Relaxed structures from a DFT study of Si on Ti's site in SrTiO3 (Pm-3m)

They can include metastable forms and reference structures, such as a clean host or a free molecule. Learned potentials proposed many of the starting structures, and made any amorphous part.

A periodic cell (O36SiSr12Ti11, charge +1, net moment 1 μB), relaxed in DD-RSH-CAM:
60
Lattice="3.9067 7.8133 3.9067 3.9067 3.9067 -7.8133 -3.9067 7.8133 -3.9067" pbc="T T T"
Sr 0.007 11.73 -11.698
O 0.024 9.794 -9.756
Ti 1.938 9.628 -9.732
O 1.953 12.011 -9.657
O 1.947 13.585 -8.104
Sr 0.002 7.8 -7.759
O 1.949 9.774 -7.821
Sr 0.008 11.724 -7.819
Sr 3.885 11.713 -7.829
Sr 3.879 15.586 -7.834
O 1.977 3.901 -5.871
Ti 2.026 5.872 -5.865
O 3.941 5.927 -5.931
O 1.934 7.82 -5.857
O 3.912 9.74 -5.865
Ti -1.95 9.761 -5.872
O 1.954 11.729 -5.89
Ti 5.848 13.593 -5.857
O 0.018 13.673 -5.89
O 3.894 13.651 -5.899
O 1.977 15.585 -5.942
O -0.014 5.866 -5.848
O -0.014 9.767 -5.831
Ti 1.968 9.767 -5.847
Ti 1.948 13.656 -5.726
O 1.98 5.85 -3.916
O -1.957 5.957 -3.866
Sr 0.011 7.83 -3.898
Sr 3.898 7.811 -3.901
O 5.862 9.744 -3.916
O 1.974 9.789 -3.905
Sr -0.029 11.695 -3.893
Sr 3.921 11.692 -3.861
O 1.951 13.678 -3.918
O 5.823 13.674 -3.92
O 1.954 17.548 -3.89
O -1.955 9.767 -3.79
O -0.01 5.893 -1.955
Ti 1.941 5.859 -1.958
O 1.933 7.819 -1.961
O -0.036 9.836 -2.016
Ti 1.878 9.777 -1.953
Ti 5.84 9.758 -1.971
Si -1.962 9.854 -2.048
O -1.956 11.606 -1.958
O 1.931 3.898 -1.945
O 3.929 9.761 -1.942
O 1.977 11.737 -1.904
O -0.008 13.635 -1.945
Ti 1.986 13.679 -1.866
O 1.937 15.628 -1.941
Sr 0.03 3.876 0.015
O 1.97 5.84 0.001
Sr 3.882 7.824 -0.002
O 1.932 9.748 0.002
Sr 3.94 11.691 -0.023
Ti 1.971 5.827 1.947
O 1.949 11.735 1.938
O 1.959 7.788 1.956
O 3.892 9.76 1.97

A periodic cell (O36SiSr12Ti11, charge +1, net moment 1 μB), relaxed in DD-RSH-CAM:
60
Lattice="3.9067 7.8133 3.9067 3.9067 3.9067 -7.8133 -3.9067 7.8133 -3.9067" pbc="T T T"
Sr 0.006 11.714 -11.699
Ti 1.938 9.629 -9.776
O 0.014 9.779 -9.761
O 1.85 12.018 -9.767
O 1.958 15.517 -9.761
O 1.998 5.841 -7.794
O 1.967 9.797 -7.84
Sr -0.007 11.715 -7.812
Sr 3.887 11.726 -7.831
O 2.029 13.736 -7.843
Sr 3.885 15.593 -7.832
O 1.978 3.919 -5.859
Ti 1.819 5.846 -5.86
O 4.204 5.77 -5.85
O 0.016 5.862 -5.859
O 2.041 7.773 -5.876
O 0.013 9.734 -5.886
O 3.91 9.75 -5.853
Ti 5.829 9.73 -5.861
Ti 1.946 9.761 -5.881
O 1.974 11.71 -5.877
O 5.853 11.692 -5.859
O 0.019 13.675 -5.878
Ti 1.948 13.68 -5.93
O -1.961 7.811 -5.841
Ti -1.954 9.767 -5.796
Ti 5.852 13.585 -5.847
O 3.934 13.67 -5.82
O 1.964 15.633 -5.836
O -1.961 5.896 -3.887
O 1.986 5.865 -3.925
Sr -0.04 7.846 -3.882
Sr 3.907 7.807 -3.901
O 5.851 9.734 -3.914
O -1.891 9.836 -3.874
O 1.925 9.764 -3.912
Sr 0 11.714 -3.925
Sr 3.865 11.697 -3.922
O 1.946 13.671 -3.882
Sr 3.844 15.614 -3.903
O 1.929 3.925 -1.973
O -0.017 5.948 -1.968
Ti 1.939 5.867 -1.967
O -0.112 9.768 -1.953
Ti 1.96 9.766 -1.955
O 3.877 9.783 -1.951
Ti 1.871 13.667 -1.966
O 0.001 1.947 -1.936
O -1.932 3.922 -1.949
O 1.949 7.828 -1.945
Ti 5.863 9.767 -1.94
Si -1.852 9.86 -1.946
O 1.934 11.715 -1.928
O -0.02 13.651 -1.946
Sr 0.026 3.865 0.016
O 1.954 5.829 0.008
Sr 3.916 7.808 -0.018
O 1.933 9.756 0.012
O 5.85 9.767 -0.01
Sr 3.905 11.666 0.016
